Relaxed structures: ZnO

Films of ZnO with (110) faces were cut to different thicknesses. Each has the bulk's composition, and bare surfaces. The in-plane lattice was held at the bulk's, and all atoms relaxed.

The (110) surface of ZnO (P42/mnm), 5.9 Å film, relaxed in r2SCAN:
12
Lattice="3.2486 0 0 0 7.7972 0 0 0 16.9005" pbc="T T F"
O 1.624 2.207 6.543
O 1.624 5.591 6.543
Zn 0 1.461 6.979
Zn 0 6.336 6.979
Zn 1.624 3.899 7.433
O 0 0 8.255
O 0 3.899 8.646
Zn 1.624 0 9.467
Zn 0 2.437 9.921
Zn 0 5.36 9.921
O 1.624 1.692 10.358
O 1.624 6.105 10.358

The (110) surface of ZnO (P42/mnm), 5.9 Å film, relaxed in PBEsol:
12
Lattice="3.2398 0 0 0 7.8006 0 0 0 16.9005" pbc="T T F"
O 1.62 2.209 6.528
O 1.62 5.592 6.528
Zn 0 1.469 6.999
Zn 0 6.332 6.999
Zn 1.62 3.9 7.417
O 0 0 8.264
O 0 3.9 8.637
Zn 1.62 0 9.483
Zn 0 2.432 9.902
Zn 0 5.369 9.902
O 1.62 1.691 10.373
O 1.62 6.109 10.373

The (110) surface of ZnO (P42/mnm), 5.9 Å film, relaxed in r2SCAN+D3(BJ):
12
Lattice="3.247 0 0 0 7.7594 0 0 0 16.9005" pbc="T T F"
O 1.623 2.187 6.534
O 1.623 5.572 6.534
Zn 0 1.45 6.983
Zn 0 6.31 6.983
Zn 1.623 3.88 7.42
O 0 0 8.271
O 0 3.88 8.63
Zn 1.623 0 9.481
Zn 0 2.43 9.918
Zn 0 5.329 9.918
O 1.623 1.693 10.367
O 1.623 6.067 10.367

The (110) surface of ZnO (P42/mnm), 9.8 Å film, relaxed in r2SCAN:
20
Lattice="3.2486 0 0 0 7.7972 0 0 0 20.8011" pbc="T T F"
O 1.624 2.371 6.606
O 1.624 5.426 6.606
Zn 0 1.597 6.835
Zn 0 6.2 6.835
Zn 1.624 3.899 7.81
O 0 0 7.95
O 0 3.899 8.948
Zn 1.624 0 9.017
O 1.624 1.434 10.401
Zn 0 2.52 10.401
Zn 0 5.277 10.401
O 1.624 6.363 10.401
Zn 1.624 0 11.784
O 0 3.899 11.853
O 0 0 12.851
Zn 1.624 3.899 12.991
Zn 0 1.597 13.966
Zn 0 6.2 13.966
O 1.624 2.371 14.195
O 1.624 5.426 14.195

The (110) surface of ZnO (P42/mnm), 9.8 Å film, relaxed in PBEsol:
20
Lattice="3.2398 0 0 0 7.8006 0 0 0 20.8011" pbc="T T F"
O 1.62 2.383 6.587
O 1.62 5.417 6.587
Zn 0 1.607 6.848
Zn 0 6.193 6.848
Zn 1.62 3.9 7.808
O 0 0 7.945
Zn 1.62 0 9.017
O 0 3.9 8.95
O 1.62 1.432 10.401
Zn 0 2.52 10.401
Zn 0 5.28 10.401
O 1.62 6.368 10.401
Zn 1.62 0 11.784
O 0 3.9 11.851
O 0 0 12.856
Zn 1.62 3.9 12.993
Zn 0 1.607 13.953
Zn 0 6.193 13.953
O 1.62 2.383 14.214
O 1.62 5.417 14.214

The (110) surface of ZnO (P42/mnm), 9.8 Å film, relaxed in r2SCAN+D3(BJ):
20
Lattice="3.247 0 0 0 7.7594 0 0 0 20.8011" pbc="T T F"
O 1.623 2.359 6.605
O 1.623 5.4 6.605
Zn 0 1.589 6.841
Zn 0 6.17 6.841
Zn 1.623 3.88 7.817
O 0 0 7.961
O 0 3.88 8.948
Zn 1.623 0 9.02
O 1.623 1.431 10.401
Zn 0 2.507 10.401
Zn 0 5.253 10.401
O 1.623 6.328 10.401
Zn 1.623 0 11.781
O 0 3.88 11.853
O 0 0 12.84
Zn 1.623 3.88 12.985
Zn 0 1.589 13.96
Zn 0 6.17 13.96
O 1.623 2.359 14.196
O 1.623 5.4 14.196

The (110) surface of ZnO (P42/mnm), 13.7 Å film, relaxed in r2SCAN:
28
Lattice="3.2486 0 0 0 7.7972 0 0 0 24.7016" pbc="T T F"
O 1.624 2.359 6.599
O 1.624 5.439 6.599
Zn 0 1.586 6.845
Zn 0 6.211 6.845
Zn 1.624 3.899 7.785
O 0 0 7.974
O 0 3.899 8.927
Zn 1.624 0 9.049
O 1.624 1.43 10.425
Zn 0 2.5 10.363
Zn 0 5.297 10.363
O 1.624 6.368 10.425
O 0 3.899 11.801
Zn 1.624 0 11.851
O 0 0 12.9
Zn 1.624 3.899 12.851
Zn 0 1.399 14.339
O 1.624 2.469 14.276
O 1.624 5.328 14.276
Zn 0 6.399 14.339
Zn 1.624 3.899 15.653
O 0 0 15.775
O 0 3.899 16.728
Zn 1.624 0 16.917
Zn 0 2.313 17.857
Zn 0 5.485 17.857
O 1.624 1.54 18.102
O 1.624 6.257 18.102

The (110) surface of ZnO (P42/mnm), 13.7 Å film, relaxed in PBEsol:
28
Lattice="3.2398 0 0 0 7.8006 0 0 0 24.7016" pbc="T T F"
O 1.62 2.37 6.58
O 1.62 5.431 6.58
Zn 0 1.596 6.858
Zn 0 6.204 6.858
Zn 1.62 3.9 7.779
O 0 0 7.97
O 0 3.9 8.927
Zn 1.62 0 9.05
O 1.62 1.426 10.427
Zn 0 2.5 10.359
Zn 0 5.301 10.359
O 1.62 6.374 10.427
O 0 3.9 11.794
Zn 1.62 0 11.854
Zn 1.62 3.9 12.847
O 0 0 12.907
Zn 0 1.401 14.342
O 1.62 2.474 14.274
O 1.62 5.327 14.274
Zn 0 6.4 14.342
Zn 1.62 3.9 15.651
O 0 0 15.775
O 0 3.9 16.731
Zn 1.62 0 16.922
Zn 0 2.304 17.843
Zn 0 5.496 17.843
O 1.62 1.53 18.122
O 1.62 6.27 18.122

The (110) surface of ZnO (P42/mnm), 13.7 Å film, relaxed in r2SCAN+D3(BJ):
28
Lattice="3.247 0 0 0 7.7594 0 0 0 24.7016" pbc="T T F"
O 1.623 2.346 6.607
O 1.623 5.413 6.607
Zn 0 1.578 6.86
Zn 0 6.181 6.86
Zn 1.623 3.88 7.799
O 0 0 7.995
O 0 3.88 8.934
Zn 1.623 0 9.062
O 1.623 1.426 10.436
Zn 0 2.486 10.37
Zn 0 5.273 10.37
O 1.623 6.333 10.436
O 0 3.88 11.805
Zn 1.623 0 11.857
Zn 1.623 3.88 12.845
O 0 0 12.897
Zn 0 1.394 14.331
O 1.623 2.454 14.266
O 1.623 5.306 14.266
Zn 0 6.366 14.331
Zn 1.623 3.88 15.639
O 0 0 15.767
O 0 3.88 16.706
Zn 1.623 0 16.902
Zn 0 2.301 17.842
Zn 0 5.458 17.842
O 1.623 1.534 18.094
O 1.623 6.226 18.094

The (110) surface of ZnO (P42/mnm), 17.6 Å film, relaxed in r2SCAN:
36
Lattice="3.2486 0 0 0 7.7972 0 0 0 28.6021" pbc="T T F"
O 1.624 2.361 6.602
O 1.624 5.436 6.602
Zn 0 1.588 6.844
Zn 0 6.209 6.844
Zn 1.624 3.899 7.791
O 0 0 7.97
O 0 3.899 8.933
Zn 1.624 0 9.043
O 1.624 1.432 10.419
Zn 0 2.503 10.371
Zn 0 5.294 10.371
O 1.624 6.365 10.419
Zn 1.624 0 11.837
O 0 3.899 11.815
O 0 0 12.885
Zn 1.624 3.899 12.876
Zn 0 1.424 14.301
O 1.624 2.48 14.301
O 1.624 5.317 14.301
Zn 0 6.374 14.301
O 0 0 15.717
Zn 1.624 3.899 15.726
Zn 1.624 0 16.765
O 0 3.899 16.787
O 1.624 1.432 18.183
Zn 0 2.503 18.232
Zn 0 5.294 18.232
O 1.624 6.365 18.183
Zn 1.624 0 19.559
O 0 3.899 19.669
O 0 0 20.633
Zn 1.624 3.899 20.811
Zn 0 1.588 21.758
Zn 0 6.209 21.758
O 1.624 2.361 22
O 1.624 5.436 22

The (110) surface of ZnO (P42/mnm), 17.6 Å film, relaxed in PBEsol:
36
Lattice="3.2398 0 0 0 7.8006 0 0 0 28.6021" pbc="T T F"
O 1.62 2.373 6.581
O 1.62 5.428 6.581
Zn 0 1.599 6.856
Zn 0 6.202 6.856
Zn 1.62 3.9 7.786
O 0 0 7.965
O 0 3.9 8.932
Zn 1.62 0 9.043
O 1.62 1.429 10.42
Zn 0 2.503 10.367
Zn 0 5.297 10.367
O 1.62 6.372 10.42
Zn 1.62 0 11.839
O 0 3.9 11.808
O 0 0 12.89
Zn 1.62 3.9 12.873
Zn 0 1.426 14.301
O 1.62 2.487 14.301
O 1.62 5.314 14.301
Zn 0 6.374 14.301
O 0 0 15.712
Zn 1.62 3.9 15.729
Zn 1.62 0 16.764
O 0 3.9 16.794
O 1.62 1.429 18.182
Zn 0 2.503 18.235
Zn 0 5.297 18.235
O 1.62 6.372 18.182
Zn 1.62 0 19.559
O 0 3.9 19.67
O 0 0 20.638
Zn 1.62 3.9 20.817
Zn 0 1.599 21.746
Zn 0 6.202 21.746
O 1.62 2.373 22.021
O 1.62 5.428 22.021

The (110) surface of ZnO (P42/mnm), 17.6 Å film, relaxed in r2SCAN+D3(BJ):
36
Lattice="3.247 0 0 0 7.7594 0 0 0 28.6021" pbc="T T F"
O 1.623 2.349 6.619
O 1.623 5.41 6.619
Zn 0 1.581 6.868
Zn 0 6.179 6.868
Zn 1.623 3.88 7.815
O 0 0 8
O 0 3.88 8.949
Zn 1.623 0 9.066
O 1.623 1.429 10.439
Zn 0 2.489 10.387
Zn 0 5.27 10.387
O 1.623 6.331 10.439
O 0 3.88 11.829
Zn 1.623 0 11.852
O 0 0 12.889
Zn 1.623 3.88 12.88
Zn 0 1.419 14.301
O 1.623 2.466 14.301
O 1.623 5.294 14.301
Zn 0 6.34 14.301
O 0 0 15.713
Zn 1.623 3.88 15.722
Zn 1.623 0 16.75
O 0 3.88 16.774
O 1.623 1.429 18.164
Zn 0 2.489 18.215
Zn 0 5.27 18.215
O 1.623 6.331 18.164
Zn 1.623 0 19.536
O 0 3.88 19.653
O 0 0 20.602
Zn 1.623 3.88 20.787
Zn 0 1.581 21.734
Zn 0 6.179 21.734
O 1.623 2.349 21.983
O 1.623 5.41 21.983
